Relaxed structures: Ti3MoSi3Ge

The amount of Ga in strained Ti3MoSi3Ge was varied, by putting it in place of one Si atom (site 3 of 3) in cells of 32 and 16 atoms. In each cell the atoms and the lattice normal to the strained plane relaxed.

Ti3MoSi3Ge (Pmm2), under -2.4% of biaxial strain in the (001) plane (on the ordered crystal's own axes), relaxed in PBEsol (GPAW):
{"group": "Pmm2", "cell": {"a": 3.415, "b": 4.316, "c": 7.725}, "sites": [["Ge", "1d", 0.5, 0.5, 0.249], ["Mo", "1c", 0.5, 0, 0.0006], ["Si", "1a", 0, 0, 0.2504], ["Si", "1a", 0, 0, 0.749], ["Si", "1d", 0.5, 0.5, 0.7501], ["Ti", "1b", 0, 0.5, 0.507], ["Ti", "1b", 0, 0.5, 0.9933], ["Ti", "1c", 0.5, 0, 0.5006]]}

Ga substituting for Si (site 3 of 3) in Ti3MoSi3Ge (Pmm2), under -2.4% of biaxial strain in the (001) plane (on the ordered crystal's own axes), 8.33% Ga, relaxed in PBEsol (GPAW):
{"group": "Fmm2", "cell": {"a": 8.632, "b": 13.66, "c": 15.52}, "sites": [["Ga", "4a", 0, 0, 0.5255], ["Ge", "4a", 0, 0, 0.275], ["Ge", "4a", 0, 0, 0.7762], ["Ge", "8c", 0, 0.2496, 0.2758], ["Mo", "8b", 0.25, 0.25, 0.3988], ["Mo", "8d", 0.2476, 0, 0.4024], ["Si", "4a", 0, 0, 0.0251], ["Si", "8c", 0, 0.2483, 0.5253], ["Si", "16e", 0.2468, 0.1281, 0.0255], ["Si", "16e", 0.2489, 0.1227, 0.7752], ["Ti", "8b", 0.25, 0.25, 0.152], ["Ti", "8c", 0, 0.125, 0.9034], ["Ti", "8c", 0, 0.125, 0.1469], ["Ti", "8c", 0, 0.1269, 0.401], ["Ti", "8c", 0, 0.1272, 0.6504], ["Ti", "8d", 0.2487, 0, 0.6477]]}

Ga substituting for Si (site 3 of 3) in Ti3MoSi3Ge (Pmm2), under -2.4% of biaxial strain in the (001) plane (on the ordered crystal's own axes), 16.7% Ga, relaxed in PBEsol (GPAW):
16
Lattice="-3.415 -4.3161 0 -3.415 4.3161 0 3.415 0 -7.802" pbc="T T T"
Ge 1.707 -0.219 -5.882
Si 0 -2.377 -5.846
Ge -1.707 -0.219 -5.83
Si 0 1.939 -5.846
Ti -1.707 -2.361 -3.888
Ti -3.461 -0.219 -3.902
Ti 0.046 -0.219 -3.902
Ti -1.707 1.923 -3.888
Si -3.415 -2.377 -1.947
Si -5.122 -0.219 -1.95
Ga -1.707 -0.219 -1.946
Si -3.415 1.939 -1.947
Ti -3.46 -0.219 -0.005
Mo -1.707 1.925 -0.014
Mo -5.122 1.953 -0.014
Ti -3.37 4.097 -0.005
